Relaxed structures: ScAlCl6

In ScAlCl6, one Al atom in 4 was replaced by Ti, Ge or Hg. All runs used one cell of 32 atoms, in which the atoms and the lattice relaxed.

Ti substituting for Al in ScAlCl6 (R-3), 1 in 4, spin-polarized, relaxed in PBE (Quantum ESPRESSO):
{"group": "R-3", "cell": {"a": 12.508, "c": 16.722}, "sites": [["Al", "9d", 0, 0.5, 0.5], ["Cl", "18f", 0.0054, 0.683, 0.7543], ["Cl", "18f", 0.0077, 0.1843, 0.752], ["Cl", "18f", 0.0084, 0.1626, 0.4171], ["Cl", "18f", 0.0186, 0.8448, 0.9144], ["Sc", "3a", 0, 0, 0], ["Sc", "9e", 0, 0.5, 0], ["Ti", "3b", 0, 0, 0.5]]}

Ge substituting for Al in ScAlCl6 (R-3), 1 in 4, spin-polarized, relaxed in PBE (Quantum ESPRESSO):
{"group": "R-3", "cell": {"a": 12.525, "c": 16.76}, "sites": [["Al", "9d", 0, 0.5, 0.5], ["Cl", "18f", 0.0046, 0.1648, 0.4155], ["Cl", "18f", 0.005, 0.6832, 0.7542], ["Cl", "18f", 0.0075, 0.1845, 0.7526], ["Cl", "18f", 0.0194, 0.8454, 0.9145], ["Ge", "3b", 0, 0, 0.5], ["Sc", "3a", 0, 0, 0], ["Sc", "9e", 0, 0.5, 0]]}

Hg substituting for Al in ScAlCl6 (R-3), 1 in 4, spin-polarized, relaxed in PBE (Quantum ESPRESSO):
{"group": "R-3", "cell": {"a": 12.569, "c": 16.882}, "sites": [["Al", "9d", 0, 0.5, 0.5], ["Cl", "18f", 0.0002, 0.1704, 0.4099], ["Cl", "18f", 0.0026, 0.6816, 0.7568], ["Cl", "18f", 0.0088, 0.1849, 0.7532], ["Cl", "18f", 0.022, 0.8472, 0.9153], ["Hg", "3b", 0, 0, 0.5], ["Sc", "3a", 0, 0, 0], ["Sc", "9e", 0, 0.5, 0]]}
